Relaxed structures: W2N

In W2N, one N atom in 8 was replaced by C, O or S. All runs used one cell of 24 atoms, in which the atoms and the lattice relaxed.

W2N (P63/mmc), relaxed in HSE06:
{"group": "P6_3/mmc", "cell": {"a": 2.841, "c": 10.283}, "sites": [["N", "2c", "1/3", "2/3", 0.25], ["W", "4f", "1/3", "2/3", 0.6122]]}

C substituting for N in W2N (P63/mmc), 1 in 8, relaxed in r2SCAN:
{"group": "P-6m2", "cell": {"a": 5.703, "c": 10.358}, "sites": [["C", "1a", 0, 0, 0], ["N", "1f", "2/3", "1/3", 0.5], ["N", "3j", 0.0007, 0.5003, 0], ["N", "3k", 0.1668, 0.3337, 0.5], ["W", "2g", 0, 0, 0.3622], ["W", "2i", "2/3", "1/3", 0.1377], ["W", "6n", 0.1662, 0.3325, 0.1372], ["W", "6n", 0.5, 0, 0.3623]]}

C substituting for N in W2N (P63/mmc), 1 in 8, relaxed in PBEsol:
{"group": "P-6m2", "cell": {"a": 5.688, "c": 10.291}, "sites": [["C", "1a", 0, 0, 0], ["N", "1f", "2/3", "1/3", 0.5], ["N", "3j", 0.0006, 0.5003, 0], ["N", "3k", 0.1668, 0.3336, 0.5], ["W", "2g", 0, 0, 0.3623], ["W", "2i", "2/3", "1/3", 0.1376], ["W", "6n", 0.1664, 0.3327, 0.1373], ["W", "6n", 0.5, 0.0001, 0.3625]]}

C substituting for N in W2N (P63/mmc), 1 in 8, relaxed in HSE06:
{"group": "P-6m2", "cell": {"a": 5.683, "c": 10.321}, "sites": [["C", "1a", 0, 0, 0], ["N", "1f", "2/3", "1/3", 0.5], ["N", "3j", 0.0008, 0.5004, 0], ["N", "3k", 0.1668, 0.3337, 0.5], ["W", "2g", 0, 0, 0.3628], ["W", "2i", "2/3", "1/3", 0.1371], ["W", "6n", 0.1663, 0.3327, 0.1367], ["W", "6n", 0.5, 0, 0.3629]]}

O substituting for N in W2N (P63/mmc), 1 in 8, relaxed in r2SCAN:
{"group": "P-6m2", "cell": {"a": 5.709, "c": 10.312}, "sites": [["N", "1f", "2/3", "1/3", 0.5], ["N", "3j", 0.0013, 0.5007, 0], ["N", "3k", 0.1665, 0.333, 0.5], ["O", "1a", 0, 0, 0], ["W", "2g", 0, 0, 0.3615], ["W", "2i", "2/3", "1/3", 0.1385], ["W", "6n", 0.1689, 0.3378, 0.1412], ["W", "6n", 0.5, 0.0001, 0.3614]]}

O substituting for N in W2N (P63/mmc), 1 in 8, relaxed in PBEsol:
{"group": "P-6m2", "cell": {"a": 5.695, "c": 10.244}, "sites": [["N", "1f", "2/3", "1/3", 0.5], ["N", "3j", 0.0014, 0.5007, 0], ["N", "3k", 0.1665, 0.333, 0.5], ["O", "1a", 0, 0, 0], ["W", "2g", 0, 0, 0.3616], ["W", "2i", "2/3", "1/3", 0.1382], ["W", "6n", 0.1688, 0.3376, 0.141], ["W", "6n", 0.5, 0, 0.3615]]}

O substituting for N in W2N (P63/mmc), 1 in 8, relaxed in HSE06:
{"group": "P-6m2", "cell": {"a": 5.69, "c": 10.267}, "sites": [["N", "1f", "2/3", "1/3", 0.5], ["N", "3j", 0.0014, 0.5007, 0], ["N", "3k", 0.1665, 0.3331, 0.5], ["O", "1a", 0, 0, 0], ["W", "2g", 0, 0, 0.3619], ["W", "2i", "2/3", "1/3", 0.1381], ["W", "6n", 0.1689, 0.3378, 0.1408], ["W", "6n", 0.5001, 0.0001, 0.3618]]}

S substituting for N in W2N (P63/mmc), 1 in 8, relaxed in r2SCAN:
{"group": "P-6m2", "cell": {"a": 5.77, "c": 10.369}, "sites": [["N", "1f", "2/3", "1/3", 0.5], ["N", "3j", 0.0022, 0.5011, 0], ["N", "3k", 0.1669, 0.3338, 0.5], ["S", "1a", 0, 0, 0], ["W", "2g", 0, 0, 0.3625], ["W", "2i", "2/3", "1/3", 0.1382], ["W", "6n", 0.1726, 0.3452, 0.1456], ["W", "6n", 0.5004, 0.0007, 0.3634]]}

S substituting for N in W2N (P63/mmc), 1 in 8, relaxed in PBEsol:
{"group": "P-6m2", "cell": {"a": 5.753, "c": 10.304}, "sites": [["N", "1f", "2/3", "1/3", 0.5], ["N", "3j", 0.0023, 0.5012, 0], ["N", "3k", 0.167, 0.3339, 0.5], ["S", "1a", 0, 0, 0], ["W", "2g", 0, 0, 0.3628], ["W", "2i", "2/3", "1/3", 0.1378], ["W", "6n", 0.1727, 0.3454, 0.1456], ["W", "6n", 0.5004, 0.0008, 0.3635]]}

S substituting for N in W2N (P63/mmc), 1 in 8, relaxed in HSE06:
{"group": "P-6m2", "cell": {"a": 5.747, "c": 10.336}, "sites": [["N", "1f", "2/3", "1/3", 0.5], ["N", "3j", 0.0022, 0.5011, 0], ["N", "3k", 0.1669, 0.3337, 0.5], ["S", "1a", 0, 0, 0], ["W", "2g", 0, 0, 0.3627], ["W", "2i", "2/3", "1/3", 0.1379], ["W", "6n", 0.1726, 0.3452, 0.145], ["W", "6n", 0.5003, 0.0006, 0.3639]]}
